Relaxed structures: B2O3

In B2O3, every O atom was replaced by S or Se. Each began in the structure of B2O3, and the atoms and the lattice relaxed within its symmetry.

B2O3 (P3121), relaxed in r2SCAN+rVV10 (VASP):
{"group": "P3_121", "cell": {"a": 4.325, "c": 8.191}, "sites": [["B", "6c", 0.157, 0.3941, 0.8921], ["O", "3a", 0, 0.8506, "2/3"], ["O", "6c", 0.1562, 0.5545, 0.4612]]}

B2S3 (P3121), relaxed in PBEsol (VASP):
{"group": "P3_121", "cell": {"a": 5.415, "c": 10.305}, "sites": [["B", "6c", 0.164, 0.4009, 0.8929], ["S", "3a", 0, 0.8887, "2/3"], ["S", "6c", 0.1949, 0.5497, 0.4559]]}

B2S3 (P3121), relaxed in LDA (Quantum ESPRESSO):
{"group": "P3_121", "cell": {"a": 5.35, "c": 10.092}, "sites": [["B", "6c", 0.1563, 0.399, 0.8938], ["S", "3a", 0, 0.8962, "2/3"], ["S", "6c", 0.2052, 0.5552, 0.4562]]}

B2S3 (P3121), relaxed in r2SCAN+rVV10 (VASP):
{"group": "P3_121", "cell": {"a": 5.432, "c": 10.396}, "sites": [["B", "6c", 0.1651, 0.3989, 0.8922], ["S", "3a", 0, 0.8875, "2/3"], ["S", "6c", 0.1914, 0.5483, 0.4571]]}

B2Se3 (P3121), relaxed in r2SCAN (VASP):
{"group": "P3_121", "cell": {"a": 5.826, "c": 11.253}, "sites": [["B", "6c", 0.17, 0.4001, 0.8918], ["Se", "3a", 0, 0.8887, "2/3"], ["Se", "6c", 0.1892, 0.5464, 0.455]]}

B2Se3 (P3121), relaxed in PBEsol (VASP):
{"group": "P3_121", "cell": {"a": 5.761, "c": 10.954}, "sites": [["B", "6c", 0.1599, 0.3988, 0.893], ["Se", "3a", 0, 0.8993, "2/3"], ["Se", "6c", 0.2049, 0.5537, 0.4542]]}

B2Se3 (P3121), relaxed in LDA (Quantum ESPRESSO):
{"group": "P3_121", "cell": {"a": 5.68, "c": 10.725}, "sites": [["B", "6c", 0.1522, 0.3963, 0.8936], ["Se", "3a", 0, 0.9068, "2/3"], ["Se", "6c", 0.215, 0.559, 0.4549]]}

B2Se3 (P3121), relaxed in r2SCAN+rVV10 (VASP):
{"group": "P3_121", "cell": {"a": 5.78, "c": 11.073}, "sites": [["B", "6c", 0.1618, 0.397, 0.8922], ["Se", "3a", 0, 0.8971, "2/3"], ["Se", "6c", 0.2, 0.5521, 0.4555]]}
